Relaxed structures: SrCu2Ga2

In SrCu2Ga2, every Sr atom was replaced by Ba, La or Eu. Each began in the structure of SrCu2Ga2, and the atoms and the lattice relaxed within its symmetry.

SrCu2Ga2 (P4/nmm), relaxed in PBEsol:
{"group": "P4/nmm", "origin": 2, "cell": {"a": 4.247, "c": 10.145}, "sites": [["Cu", "2a", 0.25, 0.75, 0], ["Cu", "2c", 0.25, 0.25, 0.3691], ["Ga", "2b", 0.25, 0.75, 0.5], ["Ga", "2c", 0.25, 0.25, 0.1207], ["Sr", "2c", 0.25, 0.25, 0.7517]]}

SrCu2Ga2 (P4/nmm), relaxed in HSE06:
{"group": "P4/nmm", "origin": 2, "cell": {"a": 4.325, "c": 10.36}, "sites": [["Cu", "2a", 0.25, 0.75, 0], ["Cu", "2c", 0.25, 0.25, 0.3679], ["Ga", "2b", 0.25, 0.75, 0.5], ["Ga", "2c", 0.25, 0.25, 0.1165], ["Sr", "2c", 0.25, 0.25, 0.7515]]}

SrCu2Ga2 (P4/nmm), relaxed in HSE12:
{"group": "P4/nmm", "origin": 2, "cell": {"a": 4.325, "c": 10.365}, "sites": [["Cu", "2a", 0.25, 0.75, 0], ["Cu", "2c", 0.25, 0.25, 0.3674], ["Ga", "2b", 0.25, 0.75, 0.5], ["Ga", "2c", 0.25, 0.25, 0.1154], ["Sr", "2c", 0.25, 0.25, 0.7514]]}

BaCu2Ga2 (P4/nmm), unstable to distortion according to a learned potential, relaxed in r2SCAN:
{"group": "P4/nmm", "origin": 2, "cell": {"a": 4.378, "c": 11.077}, "sites": [["Ba", "2c", 0.25, 0.25, 0.7515], ["Cu", "2a", 0.25, 0.75, 0], ["Cu", "2c", 0.25, 0.25, 0.393], ["Ga", "2b", 0.25, 0.75, 0.5], ["Ga", "2c", 0.25, 0.25, 0.095]]}

BaCu2Ga2 (P4/nmm), unstable to distortion according to a learned potential, relaxed in HSE12:
{"group": "P4/nmm", "origin": 2, "cell": {"a": 4.43, "c": 11.086}, "sites": [["Ba", "2c", 0.25, 0.25, 0.7519], ["Cu", "2a", 0.25, 0.75, 0], ["Cu", "2c", 0.25, 0.25, 0.3882], ["Ga", "2b", 0.25, 0.75, 0.5], ["Ga", "2c", 0.25, 0.25, 0.093]]}

LaCu2Ga2 (P4/nmm), relaxed in HSE12:
{"group": "P4/nmm", "origin": 2, "cell": {"a": 4.292, "c": 10.155}, "sites": [["Cu", "2a", 0.25, 0.75, 0], ["Cu", "2c", 0.25, 0.25, 0.3682], ["Ga", "2b", 0.25, 0.75, 0.5], ["Ga", "2c", 0.25, 0.25, 0.123], ["La", "2c", 0.25, 0.25, 0.7525]]}

EuCu2Ga2 (P4/nmm), spin-polarized, relaxed in r2SCAN:
{"group": "P4/nmm", "origin": 2, "cell": {"a": 4.215, "c": 10.079}, "sites": [["Cu", "2a", 0.25, 0.75, 0], ["Cu", "2c", 0.25, 0.25, 0.3684], ["Eu", "2c", 0.25, 0.25, 0.7519], ["Ga", "2b", 0.25, 0.75, 0.5], ["Ga", "2c", 0.25, 0.25, 0.1242]]}

EuCu2Ga2 (P4/nmm), spin-polarized, relaxed in HSE06:
{"group": "P4/nmm", "origin": 2, "cell": {"a": 4.286, "c": 10.282}, "sites": [["Cu", "2a", 0.25, 0.75, 0], ["Cu", "2c", 0.25, 0.25, 0.3674], ["Eu", "2c", 0.25, 0.25, 0.7512], ["Ga", "2b", 0.25, 0.75, 0.5], ["Ga", "2c", 0.25, 0.25, 0.1203]]}

EuCu2Ga2 (P4/nmm), spin-polarized, relaxed in HSE12:
{"group": "P4/nmm", "origin": 2, "cell": {"a": 4.29, "c": 10.31}, "sites": [["Cu", "2a", 0.25, 0.75, 0], ["Cu", "2c", 0.25, 0.25, 0.367], ["Eu", "2c", 0.25, 0.25, 0.751], ["Ga", "2b", 0.25, 0.75, 0.5], ["Ga", "2c", 0.25, 0.25, 0.1188]]}

LaCu2Ga2 (P4/nmm), held on the lattice of SrCu2Ga2, relaxed in PBEsol:
{"group": "P4/nmm", "origin": 2, "cell": {"a": 4.247, "c": 10.145}, "sites": [["Cu", "2a", 0.25, 0.75, 0], ["Cu", "2c", 0.25, 0.25, 0.3687], ["Ga", "2b", 0.25, 0.75, 0.5], ["Ga", "2c", 0.25, 0.25, 0.1253], ["La", "2c", 0.25, 0.25, 0.7529]]}

LaCu2Ga2 (P4/nmm), held on the lattice of SrCu2Ga2, relaxed in r2SCAN:
{"group": "P4/nmm", "origin": 2, "cell": {"a": 4.283, "c": 10.232}, "sites": [["Cu", "2a", 0.25, 0.75, 0], ["Cu", "2c", 0.25, 0.25, 0.3692], ["Ga", "2b", 0.25, 0.75, 0.5], ["Ga", "2c", 0.25, 0.25, 0.1235], ["La", "2c", 0.25, 0.25, 0.7527]]}

LaCu2Ga2 (P4/nmm), held on the lattice of SrCu2Ga2, relaxed in HSE12:
{"group": "P4/nmm", "origin": 2, "cell": {"a": 4.324, "c": 10.368}, "sites": [["Cu", "2a", 0.25, 0.75, 0], ["Cu", "2c", 0.25, 0.25, 0.368], ["Ga", "2b", 0.25, 0.75, 0.5], ["Ga", "2c", 0.25, 0.25, 0.1225], ["La", "2c", 0.25, 0.25, 0.7526]]}
